Relaxed structures: Rb2K2CdBi2

In Rb2K2CdBi2, one Cd atom in 4 was replaced by Hg or Tl. All runs used one cell of 28 atoms, in which the atoms and the lattice relaxed.

Hg substituting for Cd in Rb2K2CdBi2 (R-3m), 1 in 4, relaxed in r2SCAN (VASP):
{"group": "R-3m", "cell": {"a": 12.59, "c": 30.15}, "sites": [["Bi", "6c", 0, 0, 0.0917], ["Bi", "18h", 0.0003, 0.5002, 0.9091], ["Cd", "9e", 0, 0.5, 0], ["Hg", "3a", 0, 0, 0], ["K", "6c", 0, 0, 0.2096], ["K", "18h", 0.0008, 0.5004, 0.2086], ["Rb", "6c", 0, 0, 0.3843], ["Rb", "18h", 0.0025, 0.5012, 0.6159]]}

Hg substituting for Cd in Rb2K2CdBi2 (R-3m), 1 in 4, relaxed in PBEsol (VASP):
{"group": "R-3m", "cell": {"a": 12.449, "c": 29.885}, "sites": [["Bi", "6c", 0, 0, 0.092], ["Bi", "18h", 0.0002, 0.5001, 0.9087], ["Cd", "9e", 0, 0.5, 0], ["Hg", "3a", 0, 0, 0], ["K", "6c", 0, 0, 0.2101], ["K", "18h", 0.0007, 0.5004, 0.2092], ["Rb", "6c", 0, 0, 0.3849], ["Rb", "18h", 0.002, 0.501, 0.6152]]}

Tl substituting for Cd in Rb2K2CdBi2 (R-3m), 1 in 4, relaxed in r2SCAN (VASP):
{"group": "R-3m", "cell": {"a": 12.634, "c": 30.598}, "sites": [["Bi", "6c", 0, 0, 0.0941], ["Bi", "18h", 0.0009, 0.5005, 0.09], ["Cd", "9e", 0, 0.5, 0], ["K", "6c", 0, 0, 0.2124], ["K", "18h", 0.0034, 0.5017, 0.2071], ["Rb", "6c", 0, 0, 0.3838], ["Rb", "18h", 0.0013, 0.5007, 0.3875], ["Tl", "3a", 0, 0, 0]]}

Tl substituting for Cd in Rb2K2CdBi2 (R-3m), 1 in 4, relaxed in PBEsol (VASP):
{"group": "R-3m", "cell": {"a": 12.489, "c": 30.322}, "sites": [["Bi", "6c", 0, 0, 0.094], ["Bi", "18h", 0.0007, 0.5004, 0.0904], ["Cd", "9e", 0, 0.5, 0], ["K", "6c", 0, 0, 0.2125], ["K", "18h", 0.0037, 0.5018, 0.2076], ["Rb", "6c", 0, 0, 0.3842], ["Rb", "18h", 0.002, 0.501, 0.3878], ["Tl", "3a", 0, 0, 0]]}
